Relaxed structures: Fe2Co3

Films of Fe2Co3 with (001) faces were cut to different thicknesses. Each has the bulk's composition, and bare surfaces. The in-plane lattice was held at the bulk's, and all atoms relaxed.

The (001) surface of Fe2Co3 (I4/mmm), 7.1 Å film, spin-polarized, relaxed in PBE (VASP):
5
Lattice="2.8317 0 0 0 2.8317 0 0 0 18.601" pbc="T T F"
Co 1.416 1.416 6.554
Fe 0 0 7.846
Co 1.416 1.416 9.3
Fe 0 0 10.755
Co 1.416 1.416 12.047

The (001) surface of Fe2Co3 (I4/mmm), 14.2 Å film, spin-polarized, relaxed in PBE (VASP):
10
Lattice="2.8317 0 0 0 2.8317 0 0 0 25.6874" pbc="T T F"
Co 1.416 1.416 6.562
Fe 0 0 7.828
Co 1.416 1.416 9.31
Fe 0 0 10.72
Co 1.416 1.416 12.104
Co 0 0 13.584
Fe 1.416 1.416 14.968
Co 0 0 16.377
Fe 1.416 1.416 17.859
Co 0 0 19.125

The (001) surface of Fe2Co3 (I4/mmm), 21.3 Å film, spin-polarized, relaxed in PBE (VASP):
15
Lattice="2.8317 0 0 0 2.8317 0 0 0 32.7738" pbc="T T F"
Co 1.416 1.416 6.553
Fe 0 0 7.821
Co 1.416 1.416 9.304
Fe 0 0 10.717
Co 1.416 1.416 12.099
Co 0 0 13.583
Fe 1.416 1.416 14.952
Co 0 0 16.387
Fe 1.416 1.416 17.822
Co 0 0 19.191
Co 1.416 1.416 20.674
Fe 0 0 22.057
Co 1.416 1.416 23.47
Fe 0 0 24.953
Co 1.416 1.416 26.221
